Relaxed structures from a DFT study of As on Al's site in LaAlO3 (R-3c)

They can include metastable forms and reference structures, such as a clean host or a free molecule. Learned potentials proposed many of the starting structures, and made any amorphous part.

A periodic cell (Al15AsLa16O48, charge +2), relaxed in r2SCAN:
80
Lattice="-5.3688 3.0997 8.7405 -5.3688 -3.0997 -8.7405 0 -6.1993 8.7405" pbc="T T T"
La -5.368 -3.097 -5.398
Al -2.686 -1.55 -4.37
O -5.23 -4.646 -3.281
O -6.778 -2.442 -3.279
O -4.091 -2.206 -3.273
Al -5.369 -3.1 -2.186
La -5.356 -6.129 -1.114
O -6.653 -3.987 -1.099
O -3.968 -3.773 -1.093
La -7.992 -1.593 -1.112
O -5.493 -1.554 -1.089
La -2.756 -1.574 -1.112
Al -2.685 -4.65 0.001
Al -5.37 -0.001 0.001
As -0.001 0 0
O -5.186 -7.808 1.045
O -6.765 -5.559 1.081
O -4.096 -5.309 1.102
O -7.919 -3.09 1.093
La -5.37 -3.096 1.107
O -2.536 -3.075 1.078
O -9.539 -0.894 1.051
O -4.084 -0.887 1.098
O -6.801 -0.654 1.088
O -1.37 -0.586 1.059
Al -5.373 -6.173 2.205
Al -8.028 -1.563 2.206
Al -2.71 -1.567 2.207
O -6.639 -7.11 3.254
O -3.967 -6.857 3.272
La -8.052 -4.637 3.287
O -5.521 -4.65 3.284
La -2.691 -4.649 3.286
O -3.96 -2.462 3.275
O -9.33 -2.442 3.265
O -6.635 -2.2 3.282
O -1.27 -2.193 3.263
O -8.208 -0.006 3.265
La -5.362 -0.009 3.283
O -2.824 -0.01 3.277
Al -5.37 -3.1 4.37
Al -0.001 -3.1 4.372
Al -2.685 1.549 4.371
O -7.916 -6.191 5.467
La -5.376 -6.197 5.459
O -2.531 -6.195 5.478
O -9.469 -4.006 5.481
O -4.105 -4 5.459
O -1.411 -3.756 5.479
O -6.777 -3.739 5.466
La -8.045 -1.552 5.457
O -5.217 -1.551 5.456
La -2.691 -1.563 5.458
O -6.772 0.66 5.471
O -4.102 0.912 5.489
Al -8.029 -4.632 6.534
Al -2.713 -4.637 6.535
Al -5.366 -0.029 6.536
O -6.654 -5.31 7.645
La -5.369 -3.096 7.634
O -2.82 -3.111 7.649
O -6.644 -0.889 7.641
O -9.367 -5.615 7.684
O -3.941 -5.543 7.655
O -1.202 -5.306 7.69
O -8.202 -3.126 7.665
O -3.973 -0.639 7.661
O -5.553 1.607 7.696
Al -2.686 -1.55 8.741
O -5.247 -4.645 9.831
O -6.772 -2.428 9.836
O -4.084 -2.216 9.842
La -7.988 -4.625 9.856
La -2.743 -4.608 9.855
La -5.381 -0.077 9.858
Al -5.37 -3.099 10.93
O -6.647 -3.996 12.015
O -3.962 -3.76 12.022
O -5.51 -1.554 12.024
La -5.372 -3.096 14.139

A periodic cell (Al15AsLa16O48), relaxed in r2SCAN:
80
Lattice="-5.3688 3.0997 8.7405 -5.3688 -3.0997 -8.7405 0 -6.1993 8.7405" pbc="T T T"
La -5.369 -3.097 -5.464
O -5.237 -4.641 -3.295
O -6.767 -2.431 -3.29
O -4.085 -2.21 -3.277
Al -5.368 -3.1 -2.2
La -5.361 -6.149 -1.105
O -6.65 -3.991 -1.119
O -3.966 -3.767 -1.107
La -8.009 -1.583 -1.102
O -5.501 -1.557 -1.101
La -2.733 -1.566 -1.104
O -6.77 -5.584 1.04
O -2.501 -3.064 1.033
O -5.063 -7.627 1.147
O -4.079 -5.211 1.14
O -7.842 -3.144 1.121
La -5.368 -3.101 1.09
O -4.164 -0.922 1.125
O -6.813 -0.634 1.054
O -9.441 -1.082 1.152
O -1.575 -0.563 1.175
Al -5.361 -6.155 2.205
Al -8.019 -1.578 2.206
Al -2.724 -1.564 2.205
O -6.648 -7.154 3.215
O -1.232 -2.186 3.231
O -8.24 0.02 3.237
O -3.959 -6.785 3.343
La -8.068 -4.66 3.271
La -2.665 -4.656 3.27
O -5.592 -4.644 3.281
O -9.268 -2.491 3.331
O -3.934 -2.526 3.261
O -6.596 -2.148 3.276
La -5.369 0.02 3.271
O -2.895 -0.043 3.352
Al -5.369 -3.1 4.363
O -7.842 -6.157 5.368
La -5.369 -6.22 5.45
O -4.139 -4.053 5.445
O -1.468 -3.709 5.39
O -5.145 -1.553 5.442
La -8.071 -1.542 5.449
La -2.669 -1.541 5.45
O -6.777 0.587 5.378
O -2.498 -6.219 5.483
O -9.505 -4.012 5.49
O -6.805 -3.674 5.461
O -4.088 0.953 5.504
Al -8.014 -4.636 6.516
Al -2.717 -4.622 6.516
Al -5.376 -0.042 6.518
O -9.161 -5.639 7.544
O -6.573 -5.277 7.596
O -1.297 -5.118 7.568
La -5.369 -3.099 7.628
O -2.895 -3.055 7.599
O -6.656 -0.987 7.583
O -5.672 1.431 7.575
O -3.924 -5.566 7.666
O -8.235 -3.136 7.689
O -3.967 -0.615 7.681
Al -5.369 -6.2 8.73
Al -8.054 -1.549 8.731
Al -2.684 -1.55 8.73
La -8.003 -4.634 9.826
O -5.235 -4.643 9.821
La -2.726 -4.616 9.822
O -6.77 -2.433 9.826
O -4.086 -2.209 9.839
La -5.376 -0.053 9.829
Al -5.369 -3.101 10.92
O -6.652 -3.99 11.997
O -3.97 -3.769 12.01
O -5.5 -1.56 12.015
Al -8.052 -4.65 13.1
Al -2.684 -4.649 13.1
Al -5.369 -0.001 13.1
La -5.369 -3.102 14.187
As -5.368 -3.101 17.472

A periodic cell (Al15AsLa16O48, charge +1, atomic moments summing to 0.9 μB), relaxed in r2SCAN:
80
Lattice="-5.3688 3.0997 8.7405 -5.3688 -3.0997 -8.7405 0 -6.1993 8.7405" pbc="T T T"
La -5.367 -3.097 -5.433
O -5.236 -4.641 -3.297
O -6.767 -2.428 -3.291
O -4.082 -2.21 -3.275
Al -5.368 -3.1 -2.2
La -5.359 -6.134 -1.114
O -6.658 -3.985 -1.12
O -3.973 -3.779 -1.106
La -7.997 -1.592 -1.112
O -5.49 -1.559 -1.097
La -2.748 -1.573 -1.114
O -6.762 -5.57 1.049
O -2.517 -3.063 1.04
O -5.115 -7.707 1.091
O -4.082 -5.258 1.125
O -7.878 -3.116 1.101
La -5.368 -3.102 1.097
O -9.483 -0.994 1.102
O -4.124 -0.9 1.11
O -6.806 -0.643 1.064
O -1.478 -0.569 1.123
Al -5.367 -6.17 2.195
Al -8.027 -1.567 2.196
Al -2.71 -1.563 2.196
O -6.65 -7.135 3.22
O -1.25 -2.196 3.238
O -8.224 0.009 3.245
O -3.969 -6.823 3.309
O -5.566 -4.651 3.28
La -2.679 -4.656 3.275
La -8.06 -4.647 3.274
O -9.297 -2.467 3.292
O -3.944 -2.502 3.257
O -6.614 -2.17 3.273
La -5.365 0.007 3.274
O -2.86 -0.033 3.318
Al -5.368 -3.099 4.36
O -7.878 -6.167 5.403
La -5.375 -6.205 5.448
O -4.122 -4.031 5.447
O -1.439 -3.733 5.429
La -2.678 -1.554 5.448
La -8.055 -1.543 5.444
O -5.17 -1.549 5.441
O -6.768 0.625 5.413
O -2.514 -6.208 5.476
O -9.487 -4.002 5.484
O -6.793 -3.698 5.464
O -4.087 0.936 5.501
Al -8.027 -4.637 6.524
Al -2.709 -4.633 6.525
Al -5.37 -0.029 6.525
O -9.258 -5.63 7.598
O -6.613 -5.298 7.612
O -1.254 -5.207 7.619
La -5.368 -3.098 7.621
O -2.859 -3.084 7.62
O -6.655 -0.942 7.596
O -5.621 1.507 7.63
O -3.931 -5.557 7.656
O -8.22 -3.136 7.681
O -3.975 -0.629 7.673
Al -5.369 -6.2 8.73
Al -2.684 -1.55 8.73
Al -8.053 -1.55 8.731
La -7.989 -4.627 9.836
O -5.246 -4.641 9.817
La -2.737 -4.608 9.832
O -6.764 -2.421 9.824
O -4.078 -2.215 9.841
La -5.379 -0.067 9.837
Al -5.369 -3.1 10.919
O -6.655 -3.989 11.995
O -3.971 -3.774 12.01
O -5.5 -1.559 12.018
Al -8.053 -4.65 13.101
Al -2.684 -4.649 13.101
Al -5.368 -0.001 13.101
La -5.369 -3.101 14.154
As -5.368 -3.1 17.472

A periodic cell (Al39AsLa40O120, charge +2), relaxed in r2SCAN:
200
Lattice="-2.6844 -4.6495 13.1107 8.0532 7.7492 8.7405 -13.4219 1.5498 4.3702" pbc="T T T"
As 0 0 0
La -5.378 0 3.286
O -2.829 -0.006 3.26
La -0.001 0 3.349
O -1.257 2.175 3.253
O 1.41 2.45 3.256
Al -2.684 1.547 4.367
Al -8.056 1.551 4.369
O 2.832 3.103 5.449
La -2.693 -1.553 5.476
O -6.796 0.642 5.465
O -1.419 0.636 5.459
O -9.497 0.908 5.454
O -4.102 0.902 5.459
O 1.26 0.91 5.456
O -7.915 3.101 5.462
La -5.369 3.097 5.465
O -2.522 3.098 5.453
La -0.004 3.105 5.476
Al -10.707 -0.011 6.577
Al -5.369 -0.003 6.556
Al 0 0.001 6.565
Al -2.684 4.649 6.555
Al 2.674 4.643 6.551
O -6.633 -0.912 7.647
O -10.907 1.547 7.627
O -5.521 1.545 7.647
La -2.687 1.547 7.645
O -0.159 1.549 7.649
O -9.321 3.739 7.641
O -3.946 3.733 7.641
O 1.416 3.74 7.643
O -6.632 4.003 7.646
O -1.265 4.01 7.649
O 4.099 3.997 7.643
La 5.297 6.168 7.622
O -1.262 -0.917 7.654
O -9.312 -0.64 7.651
O -3.949 -0.648 7.654
La -8.037 1.549 7.656
Al -2.682 -1.554 8.746
Al -8.053 -1.55 8.74
Al -10.742 3.1 8.735
Al -5.364 3.095 8.736
Al 0.001 3.1 8.739
O -13.267 0.004 9.827
La -10.731 0 9.844
O -7.896 0 9.832
La -5.371 0.003 9.826
O -2.527 -0.005 9.84
La 0.008 0.018 9.826
O -9.474 2.192 9.825
O -4.1 2.188 9.828
O 1.27 2.195 9.829
O -6.785 2.456 9.833
O -1.415 2.457 9.835
La -8.059 4.641 9.826
O -5.205 4.643 9.824
La -2.672 4.639 9.82
O 0.153 4.649 9.833
La 2.672 4.64 9.835
O -1.418 6.846 9.836
O 3.973 6.843 9.83
O 1.274 7.103 9.833
O 6.671 7.174 9.797
O -1.422 -2.472 9.855
O -4.098 -2.204 9.855
Al -8.052 1.549 10.925
Al 2.685 1.55 10.926
Al -2.685 1.562 10.921
Al -5.363 6.164 10.901
Al 0.011 6.194 10.921
Al 5.34 6.176 10.95
O -5.507 -1.569 12.023
O -0.168 -1.573 12.031
La -13.412 -1.547 12.006
O -10.889 -1.548 12.019
La -8.061 -1.539 12.014
La -2.675 -1.473 11.996
O -9.318 0.643 12.013
O 1.41 0.631 12.01
O -3.953 0.65 12.017
O -12 0.911 12.015
O -6.632 0.899 12.02
O -1.275 0.898 12.022
La -10.732 3.101 12.019
O -8.2 3.101 12.017
La -5.37 3.086 12.012
O -2.841 3.109 12.012
La -0.001 3.1 12.02
O 2.523 3.093 12.023
O -6.625 5.308 12.018
O -1.275 5.306 12.016
O 4.099 5.277 12.02
O -3.965 5.579 12.026
O 1.418 5.553 12.02
La -2.622 7.703 11.993
O -0.145 7.75 12.015
O -3.877 -3.742 12.057
O -5.562 7.81 12.061
Al -10.734 0.006 13.109
Al -5.366 -0.003 13.112
Al -0.002 -0.001 13.113
Al 2.681 4.643 13.113
Al -8.052 4.65 13.109
Al -2.687 4.653 13.109
O -2.491 -3.16 14.161
La -10.727 -3.1 14.197
O -7.909 -3.1 14.207
La -5.432 -3.054 14.228
O -9.47 -0.904 14.202
O -4.089 -0.929 14.195
O -6.779 -0.656 14.206
O -1.428 -0.658 14.203
O -12.151 -0.628 14.201
La -8.051 1.549 14.202
O -5.213 1.54 14.209
O 0.146 1.549 14.204
La 2.68 1.548 14.203
O -10.575 1.556 14.199
La -2.684 1.565 14.209
O 3.947 3.738 14.206
O -6.778 3.751 14.199
O -1.42 3.75 14.201
O -9.463 4.019 14.212
O -4.1 3.999 14.204
O 1.265 4.007 14.208
La -5.379 6.121 14.226
O -7.886 6.223 14.19
O -2.546 6.218 14.198
La 0.007 6.19 14.206
O 2.836 6.198 14.203
O -4.176 8.39 14.164
Al -13.393 -1.527 15.272
Al -8.064 -1.545 15.301
Al -2.69 -1.515 15.321
Al -5.369 3.088 15.301
Al -0.001 3.101 15.297
O -14.724 -2.525 16.424
O -9.327 -2.454 16.389
O -12.026 -2.193 16.392
O -6.635 -2.197 16.386
La -10.727 0.009 16.389
O -8.207 0.001 16.388
La -5.381 0.009 16.402
O -2.848 0.007 16.397
La 0.004 0.009 16.395
O -6.638 2.192 16.386
O -1.268 2.193 16.388
O -9.323 2.455 16.393
O -3.953 2.461 16.394
O 1.421 2.458 16.396
La -8.06 4.632 16.395
La -2.683 4.645 16.396
O -0.157 4.649 16.389
O 5.214 4.645 16.395
O -5.525 4.654 16.382
La 2.678 4.65 16.377
O -3.955 6.853 16.366
O -6.631 7.122 16.367
Al -8.054 1.549 17.483
Al 2.689 1.55 17.486
Al -2.689 1.554 17.486
Al -5.371 6.202 17.475
La -13.351 -1.519 18.599
O -6.788 0.639 18.573
O -1.421 0.646 18.575
O -12.153 0.652 18.579
O -9.47 0.91 18.579
O -4.106 0.916 18.581
O 1.268 0.911 18.58
O -7.895 3.101 18.573
La -5.367 3.1 18.578
O -2.531 3.104 18.575
La -0.015 3.1 18.565
O 2.855 3.102 18.594
O -4.104 5.298 18.568
O 1.259 5.289 18.571
O -6.791 5.566 18.568
O -1.42 5.562 18.574
Al 2.655 4.661 19.644
Al -10.727 0.006 19.671
Al -8.053 4.649 19.657
Al -2.683 4.652 19.666
La -8.049 1.544 20.746
O -10.886 1.547 20.772
O -0.138 1.548 20.76
O -5.531 1.55 20.77
La -2.682 1.553 20.757
O -9.313 3.74 20.766
O -3.95 3.747 20.764
O 1.444 3.742 20.767
O -6.633 4.014 20.763
O -1.257 4.008 20.757
Al -5.369 3.103 21.855
Al 0.004 3.099 21.853
La -8.052 4.651 22.87
O -9.462 2.199 22.965
O -6.796 2.474 22.969
O -5.223 4.655 22.962

A periodic cell (Al39AsLa40O120), relaxed in r2SCAN:
200
Lattice="-2.6844 -4.6495 13.1107 8.0532 7.7492 8.7405 -13.4219 1.5498 4.3702" pbc="T T T"
As 0 -0.001 0
La -5.377 0.003 3.284
O -2.896 -0.024 3.337
La -0.001 -0.002 3.302
O -1.266 2.168 3.272
O 1.427 2.513 3.332
Al -2.692 1.55 4.375
Al -8.04 1.555 4.371
La -2.68 -1.55 5.467
O -6.792 0.637 5.472
O -1.422 0.64 5.468
O -9.472 0.92 5.456
O 1.259 0.911 5.465
O -4.116 0.951 5.482
O -7.887 3.102 5.472
La -5.368 3.105 5.466
O -2.515 3.109 5.452
La -0.001 3.096 5.467
O 2.861 3.088 5.488
Al -5.364 0.007 6.557
Al -0.001 -0.001 6.561
Al -2.685 4.649 6.556
Al 2.678 4.642 6.555
O -3.926 -0.619 7.624
O -10.907 1.559 7.647
La -2.685 1.556 7.644
O -9.318 3.74 7.645
O -3.951 3.726 7.632
O 1.413 3.736 7.644
La 5.32 6.182 7.641
O -6.615 -0.924 7.654
O -1.258 -0.913 7.651
O -9.284 -0.613 7.659
O -5.542 1.55 7.661
O -0.159 1.548 7.652
La -8.046 1.559 7.653
O -6.634 4.022 7.659
O -1.269 4.008 7.653
O 4.097 4.017 7.661
Al -8.053 -1.55 8.741
Al -2.689 -1.543 8.735
Al -10.739 3.105 8.747
Al -5.365 3.101 8.739
Al -0.001 3.099 8.74
O -1.435 -2.461 9.836
O -4.15 -2.15 9.78
O -13.266 0.003 9.831
La -10.741 0 9.839
O -7.878 -0.004 9.844
La -5.372 0.013 9.83
O -2.524 0.004 9.836
La -0.003 0.015 9.832
O -9.473 2.178 9.827
O -4.1 2.187 9.826
O 1.267 2.192 9.83
O -6.789 2.474 9.847
O -1.416 2.462 9.836
La -8.062 4.642 9.834
O -5.173 4.641 9.819
La -2.67 4.644 9.83
O 0.156 4.649 9.829
La 2.672 4.638 9.834
O -1.43 6.833 9.844
O 1.238 7.117 9.818
O 3.887 6.809 9.858
O 6.481 7.152 9.914
Al -5.41 -3.068 10.892
Al -8.059 1.55 10.931
Al 2.685 1.55 10.926
Al -2.683 1.559 10.922
Al -5.375 6.152 10.893
Al 0.006 6.196 10.921
Al 5.324 6.179 10.958
O -3.997 -3.586 11.945
O -10.908 -1.561 12.031
La -8.071 -1.547 12.016
O -5.586 -1.509 11.99
La -2.678 -1.501 12.011
O -0.17 -1.547 12.03
O -9.321 0.622 12.013
O -3.952 0.646 12.015
O 1.419 0.631 12.004
O -11.998 0.914 12.013
O -6.642 0.943 12.037
O -1.264 0.918 12.019
La -10.743 3.098 12.019
O -8.253 3.086 12.03
La -5.365 3.089 12.018
O -2.843 3.102 12.012
La 0.003 3.099 12.022
O 2.516 3.091 12.028
O -6.643 5.215 11.984
O 4.11 5.247 12.023
O -1.255 5.284 12.016
O -3.94 5.563 12.029
O 1.429 5.559 12.009
O -5.638 7.628 11.953
La -2.644 7.716 12.012
O -0.149 7.747 12.02
Al -10.74 0.004 13.11
Al -5.382 0.009 13.109
Al 0.005 0.012 13.114
Al -8.059 4.638 13.109
Al -2.671 4.641 13.113
Al 2.687 4.646 13.112
O -7.904 -3.097 14.202
La -5.409 -3.067 14.21
O -9.483 -0.909 14.214
O -4.113 -0.913 14.193
O -12.163 -0.597 14.2
O -6.798 -0.635 14.206
O -1.41 -0.565 14.239
O -5.21 1.547 14.211
O -10.57 1.559 14.194
La -8.057 1.551 14.201
La -2.689 1.56 14.204
O 0.2 1.564 14.192
La 2.69 1.551 14.203
O -6.789 3.732 14.203
O -1.411 3.707 14.185
O 3.944 3.736 14.209
O -9.473 4.019 14.218
O -4.101 4.004 14.207
O 1.268 4.027 14.209
La -5.375 6.149 14.209
O -7.883 6.196 14.193
O -2.467 6.158 14.232
La 0.018 6.197 14.207
O 2.855 6.21 14.191
O -2.415 -2.978 14.27
O -4.057 8.236 14.277
Al -13.377 -1.529 15.264
Al -8.058 -1.546 15.301
Al -2.679 -1.502 15.329
Al -5.37 3.091 15.3
Al 0.005 3.099 15.292
Al -2.644 7.718 15.329
O -14.533 -2.503 16.307
O -9.291 -2.467 16.404
O -11.939 -2.16 16.364
O -6.624 -2.183 16.379
La -10.725 0.012 16.388
O -8.209 0.001 16.394
La -5.383 0.004 16.392
O -2.881 0.009 16.403
La 0.008 0.007 16.39
O -6.637 2.188 16.387
O -1.264 2.175 16.375
O -9.319 2.458 16.392
O -3.954 2.462 16.397
O 1.42 2.472 16.395
La -8.05 4.636 16.391
O -5.53 4.646 16.386
La -2.68 4.636 16.393
La 2.688 4.65 16.383
O 5.213 4.646 16.391
O -0.175 4.653 16.378
O -3.904 6.8 16.441
O -6.618 7.11 16.385
Al -2.688 1.549 17.483
Al 2.685 1.545 17.476
Al -8.052 1.551 17.483
Al -5.364 6.192 17.487
La -13.375 -1.534 18.581
O -12.151 0.632 18.562
O -6.784 0.642 18.57
O -1.42 0.627 18.564
O -9.467 0.913 18.579
O -4.103 0.924 18.59
O 1.265 0.909 18.578
O -7.893 3.101 18.57
La -5.367 3.095 18.58
O -2.511 3.099 18.562
La -0.007 3.089 18.569
O 2.853 3.091 18.575
O -4.126 5.268 18.597
O 1.231 5.262 18.563
O -6.795 5.562 18.57
O -1.439 5.573 18.569
Al -10.732 0.008 19.668
Al -8.052 4.65 19.661
Al -2.689 4.643 19.665
O -0.166 1.548 20.75
O -10.915 1.561 20.736
O -3.937 3.698 20.74
O -1.262 4.013 20.75
O -5.538 1.54 20.77
La -2.685 1.544 20.756
La -8.052 1.552 20.755
O -9.312 3.738 20.757
O 1.418 3.73 20.766
O -6.632 4.009 20.754
La -5.372 6.199 20.754
Al -5.361 3.1 21.846
Al -0.013 3.095 21.852
O -9.48 2.137 22.891
La -2.675 4.647 22.938
La -8.052 4.652 22.919
O -5.157 4.674 22.884
O -6.787 2.482 22.951

A periodic cell (Al39AsLa40O120, charge +1, atomic moments summing to 0.9 μB), relaxed in r2SCAN:
200
Lattice="-2.6844 -4.6495 13.1107 8.0532 7.7492 8.7405 -13.4219 1.5498 4.3702" pbc="T T T"
As 0 0 0
O -2.865 -0.014 3.298
La -0.001 -0.001 3.328
O -1.262 2.173 3.264
O 1.42 2.481 3.292
Al -2.687 1.548 4.372
Al -8.047 1.554 4.37
La -2.688 -1.552 5.468
O -6.793 0.639 5.468
O -1.419 0.638 5.462
O -9.481 0.914 5.457
O -4.108 0.927 5.471
O 1.259 0.911 5.461
O -7.902 3.104 5.465
La -5.369 3.1 5.466
O -2.519 3.104 5.452
La -0.003 3.103 5.469
O 2.85 3.096 5.467
Al -10.708 -0.018 6.578
Al -5.367 0.004 6.557
Al 0 0 6.564
Al 2.675 4.642 6.552
Al -2.684 4.65 6.556
O -6.625 -0.917 7.65
O -1.262 -0.916 7.65
O -3.939 -0.636 7.639
O -0.16 1.549 7.65
O -10.906 1.552 7.641
La -2.687 1.551 7.645
O -9.32 3.739 7.64
O -3.948 3.729 7.636
O 1.416 3.737 7.643
La 5.312 6.178 7.633
O -9.301 -0.628 7.654
O -5.532 1.549 7.655
La -8.042 1.553 7.653
O -6.633 4.011 7.651
O -1.266 4.011 7.65
O 4.099 4.007 7.651
Al -8.053 -1.55 8.741
Al -2.685 -1.547 8.74
Al -10.74 3.103 8.742
Al -5.365 3.1 8.739
Al 0 3.1 8.739
O -1.428 -2.467 9.842
O -4.122 -2.176 9.82
O -13.264 0.005 9.828
La -10.733 0 9.841
O -7.888 -0.001 9.837
La -5.372 0.005 9.826
O -2.525 0 9.838
La 0.006 0.012 9.828
O -9.474 2.185 9.826
O -4.102 2.186 9.827
O 1.268 2.192 9.829
O -6.788 2.463 9.839
O -1.416 2.46 9.835
La -8.054 4.64 9.829
O -5.19 4.645 9.823
La -2.675 4.64 9.825
O 0.155 4.649 9.83
La 2.672 4.639 9.84
O -1.424 6.84 9.84
O 3.931 6.826 9.842
O 1.256 7.112 9.827
O 6.572 7.157 9.864
Al -5.398 -3.082 10.903
Al -8.056 1.549 10.928
Al 2.684 1.55 10.926
Al -2.684 1.562 10.921
Al -5.369 6.165 10.902
Al 0.009 6.194 10.92
Al 5.339 6.181 10.949
O -3.945 -3.665 11.995
O -10.898 -1.555 12.023
O -0.168 -1.557 12.03
La -13.418 -1.547 12.012
La -8.063 -1.545 12.014
O -5.545 -1.54 12.008
La -2.674 -1.489 12.004
O -9.32 0.631 12.013
O -3.952 0.646 12.015
O 1.415 0.631 12.007
O -11.998 0.912 12.013
O -6.638 0.918 12.026
O -1.271 0.908 12.02
La -10.738 3.099 12.018
O -8.226 3.092 12.025
La -5.369 3.085 12.01
O -2.843 3.104 12.015
La 0.001 3.101 12.02
O 2.519 3.091 12.027
O -6.634 5.26 12.002
O -1.265 5.296 12.015
O 4.106 5.264 12.019
O -3.951 5.569 12.027
O 1.422 5.556 12.017
O -5.597 7.711 12.002
La -2.636 7.71 12.003
O -0.149 7.748 12.018
La 2.675 7.747 12.026
Al -10.738 0.004 13.111
Al -5.374 0.003 13.11
Al 0.002 0.007 13.113
Al -8.055 4.642 13.109
Al -2.679 4.646 13.111
Al 2.685 4.646 13.111
La -10.727 -3.098 14.196
O -7.903 -3.099 14.204
La -5.417 -3.061 14.218
O -2.456 -3.061 14.22
O -9.475 -0.907 14.205
O -4.102 -0.919 14.195
O -12.158 -0.615 14.204
O -6.788 -0.646 14.207
O -1.419 -0.61 14.22
La -8.056 1.549 14.202
O -5.21 1.545 14.207
O -10.572 1.559 14.195
La -2.684 1.564 14.211
O 0.173 1.558 14.197
La 2.684 1.55 14.203
O -6.782 3.742 14.202
O -1.415 3.731 14.195
O 3.945 3.738 14.208
O -9.468 4.019 14.214
O -4.101 4.003 14.206
O 1.267 4.019 14.209
La -5.38 6.136 14.217
O -7.885 6.206 14.193
O -2.507 6.189 14.214
La 0.01 6.194 14.208
O 2.845 6.204 14.198
O -4.108 8.314 14.227
Al -13.391 -1.532 15.273
Al -8.062 -1.545 15.301
Al -2.684 -1.515 15.319
Al -5.369 3.088 15.301
Al 0.003 3.101 15.294
O -14.625 -2.508 16.358
O -9.309 -2.462 16.395
O -11.984 -2.177 16.379
O -6.629 -2.19 16.382
La -10.725 0.012 16.382
O -8.208 0 16.392
La -5.378 0.011 16.398
O -2.863 0.004 16.399
La 0.002 0.008 16.394
O -6.637 2.19 16.387
O -1.265 2.186 16.382
O -9.321 2.458 16.392
O -3.951 2.464 16.395
O 1.421 2.464 16.396
La -8.059 4.636 16.395
O -5.527 4.65 16.383
La -2.68 4.643 16.396
La 2.68 4.65 16.382
O 5.211 4.645 16.393
O -0.165 4.651 16.385
O -3.931 6.826 16.402
O -6.625 7.116 16.38
Al -8.053 1.55 17.482
Al -2.688 1.55 17.483
Al 2.687 1.547 17.48
Al -5.368 6.197 17.481
La -13.365 -1.529 18.588
O -12.152 0.642 18.571
O -6.787 0.64 18.572
O -1.421 0.638 18.57
O -9.469 0.913 18.578
O -4.104 0.921 18.586
O 1.267 0.911 18.582
O -7.893 3.101 18.572
La -5.367 3.098 18.578
O -2.521 3.101 18.567
La -0.011 3.098 18.568
O 2.853 3.098 18.581
O -4.113 5.285 18.582
O 1.248 5.277 18.568
O -6.792 5.566 18.572
O -1.428 5.567 18.572
Al -10.728 0.008 19.67
Al -8.053 4.65 19.657
Al -2.686 4.646 19.665
La -8.054 1.546 20.752
O -5.536 1.546 20.77
O -0.151 1.546 20.756
O -10.902 1.553 20.755
La -2.683 1.55 20.756
O -9.312 3.739 20.761
O -3.945 3.723 20.75
O 1.428 3.735 20.765
O -6.634 4.012 20.759
O -1.26 4.01 20.754
Al -5.366 3.102 21.85
Al -0.005 3.096 21.852
O -9.473 2.17 22.93
La -8.052 4.65 22.893
O -5.188 4.664 22.923
O -6.792 2.477 22.957

A periodic cell (Al15AsLa16O48), relaxed in r2SCAN:
80
Lattice="-5.3688 3.0997 8.7405 -5.3688 -3.0997 -8.7405 0 -6.1993 8.7405" pbc="T T T"
La -5.402 -3.106 -5.412
Al -2.696 -1.558 -4.372
O -5.399 -4.59 -3.366
O -4.125 -2.235 -3.314
O -6.8 -2.303 -3.154
Al -5.377 -3.106 -2.186
O -3.954 -3.905 -1.216
La -5.388 -6.162 -1.118
O -6.631 -3.982 -1.061
La -8.035 -1.6 -1.105
La -2.7 -1.56 -1.104
O -5.356 -1.621 -1.008
Al -2.694 -4.658 0
Al -5.378 -0.007 0
As -0.021 -0.011 -0.006
O -5.414 -7.479 0.943
O -8.131 -3.02 0.966
O -2.664 -3.01 0.955
O -6.865 -0.646 1.013
O -4.112 -5.232 1.116
La -5.369 -3.102 1.07
O -1.635 -0.584 1.11
O -6.821 -5.316 1.268
O -4.217 -0.803 1.27
O -9.489 -0.788 1.434
Al -5.382 -6.157 2.21
Al -8.033 -1.579 2.218
Al -2.734 -1.572 2.209
O -3.95 -7.059 3.114
O -6.582 -2.386 3.087
O -1.212 -2.322 3.111
O -6.639 -7.139 3.272
La -2.689 -4.676 3.267
La -8.057 -4.645 3.278
O -3.906 -2.523 3.317
La -5.39 0.012 3.269
O -9.249 -2.495 3.385
O -7.963 -0.102 3.427
O -2.736 -0.107 3.433
O -5.36 -4.765 3.452
Al -5.377 -3.106 4.369
Al -0.01 -3.108 4.37
Al -2.694 1.541 4.37
O -8.021 -6.109 5.302
O -2.793 -6.112 5.312
O -5.392 -1.448 5.289
O -6.848 -3.691 5.421
O -1.505 -3.724 5.363
La -5.37 -6.225 5.47
La -2.704 -1.568 5.462
La -8.065 -1.537 5.471
O -4.123 0.928 5.469
O -9.543 -3.891 5.627
O -6.811 0.841 5.616
O -4.171 -3.825 5.652
Al -8.023 -4.643 6.526
Al -2.725 -4.637 6.524
Al -5.382 -0.053 6.528
O -1.267 -5.442 7.321
O -6.54 -5.411 7.47
O -3.943 -0.884 7.476
O -9.123 -5.629 7.618
O -6.647 -0.983 7.624
O -3.891 -5.567 7.728
La -5.388 -3.113 7.666
O -8.091 -3.203 7.781
O -2.625 -3.191 7.776
O -5.362 1.272 7.796
Al -2.697 -1.554 8.74
O -5.401 -4.593 9.747
La -8.059 -4.663 9.838
La -2.724 -4.606 9.848
O -4.13 -2.232 9.798
La -5.364 -0.051 9.859
O -6.803 -2.308 9.954
Al -5.385 -3.109 10.923
O -3.963 -3.913 11.898
O -6.635 -3.978 12.054
O -5.361 -1.624 12.106
La -5.354 -3.111 14.149
